Ba2AgAs (R3m)

This crystal was modelled from Ba2AgP (R3m) by replacing P by As.

Structure relaxed by r2SCAN in the program VASP. Also run on that structure: the hybrid HSE06 (VASP).

Computing times, on virtual CPUs of a shared Intel Xeon server
Method | k-points | One run
r2SCAN (VASP) | 7×7×7 | 3.4 min on 1 CPU
TPSS (VASP) | 7×7×7 | 4 min on 1 CPU
SOGGA11-X (VASP) | 4×4×4 | 2.9 min on 8 CPUs
HSE06 (VASP) | 4×4×4 | 2.6 min on 8 CPUs
One run is the wall time to compute the 4-atom cell from scratch, at fixed geometry with those k-points, plus any analysis of its bands, orbitals and charges, which differs between methods.

A mobility here is the drift mobility that phonons alone allow, with no impurities, defects or alloy disorder; a Hall mobility can be 0.6 to 2 times that. It is from the Boltzmann equation at the r2SCAN geometry, with bands fitted to a separate HSE06 run and spin–orbit coupling added. The phonons and couplings are PBEsol's, as the program for them takes no meta-GGA. The phonons are adjusted to match the speeds of sound and zone-centre vibrations of r2SCAN (VASP), and PBEsol's permittivity is lowered by a rule tuned to measured ones. In tests with r2SCAN the mobility was 0.7 to 1.2 times the highest measured one for the purest crystals (Si, Ge, GaAs and InP). Across 33 crystals this ratio was typically 1.3, as it was with PBEsol, and between 0.8 and 5 in four cases out of five. A change of under about 10% can be numerical.

The crystal is trigonal (R3m). Its primitive cell in POSCAR format:
Ba2AgAs
1.0
4.755 0 0
-2.3775 -4.118 0
0 2.7453 -8.1702
As Ag Ba
1 1 2
Direct
0.5972 0.1945 0.7917
0.4335 0.8671 0.3006
0.0021 0.0043 0.0064
0.194 0.388 0.582

Property | r2SCAN | HSE06
Band gap (eV) | 0.92 | 1.12
Formation energy (eV/atom) | −0.827 | n/a
Volume per atom (Å³) | 40.00 | n/a
Electron mobility at 300 K (mean over directions), in cm²/(V s) | 105 | n/a

In r2SCAN the gap is indirect; the valence edge is mainly As p. SOGGA11-X typically makes a semiconductor's gap 1.6 eV too wide. The hybrid SOGGA11-X in the program VASP disagrees on the band gap, giving 2.37 eV. AK13 in the program VASP disagrees on the band gap, giving 1.70 eV.

At 0 K, r2SCAN finds no imaginary vibration at the zone centre.